Relaxed structures: Fe2Co

Films of Fe2Co with (010) faces were cut to different thicknesses. Each has the bulk's composition, and bare surfaces. Indices refer to the conventional cell of the ordered crystal (Fmmm). On the cubic axes of the simpler crystal in which Fe and Co aren't told apart, (010) is of the type {110}. The in-plane lattice was held at the bulk's, and all atoms relaxed.

The (010) surface of Fe2Co (Fmmm), 4.0 Å film, spin-polarized, relaxed in PBEsol:
6
Lattice="2.7884 0 0 -1.3942 5.944 0 0 0 14.9849" pbc="T T F"
Fe 1.394 1.968 6.521
Fe 0 3.976 6.521
Co 0 0 6.586
Co 1.394 0 8.399
Fe 0 1.968 8.464
Fe 1.394 3.976 8.464

The (010) surface of Fe2Co (Fmmm), 6.0 Å film, spin-polarized, relaxed in PBEsol:
9
Lattice="2.7884 0 0 -1.3942 5.944 0 0 0 16.9699" pbc="T T F"
Fe 1.394 1.956 6.494
Fe 0 3.988 6.494
Co 0 0 6.586
Co 1.394 0 8.485
Fe 0 1.975 8.485
Fe 1.394 3.969 8.485
Co 0 0 10.384
Fe 1.394 1.956 10.475
Fe 0 3.988 10.475

The (010) surface of Fe2Co (Fmmm), 7.9 Å film, spin-polarized, relaxed in PBEsol:
12
Lattice="2.7884 0 0 -1.3942 5.944 0 0 0 18.9548" pbc="T T F"
Fe 1.394 1.961 6.487
Fe 0 3.983 6.487
Co 0 0 6.6
Co 1.394 0 8.478
Fe 0 1.975 8.474
Fe 1.394 3.969 8.474
Co 0 0 10.477
Fe 1.394 1.975 10.481
Fe 0 3.969 10.481
Co 1.394 0 12.355
Fe 0 1.961 12.468
Fe 1.394 3.983 12.468

The (010) surface of Fe2Co (Fmmm), 9.9 Å film, spin-polarized, relaxed in PBEsol:
15
Lattice="2.7884 0 0 -1.3942 5.944 0 0 0 20.9398" pbc="T T F"
Fe 1.394 1.958 6.478
Fe 0 3.986 6.478
Co 0 0 6.605
Co 1.394 0 8.49
Fe 0 1.976 8.469
Fe 1.394 3.968 8.469
Co 0 0 10.47
Fe 1.394 1.972 10.47
Fe 0 3.972 10.47
Co 1.394 0 12.449
Fe 0 1.976 12.471
Fe 1.394 3.968 12.471
Co 0 0 14.335
Fe 1.394 1.958 14.462
Fe 0 3.986 14.462
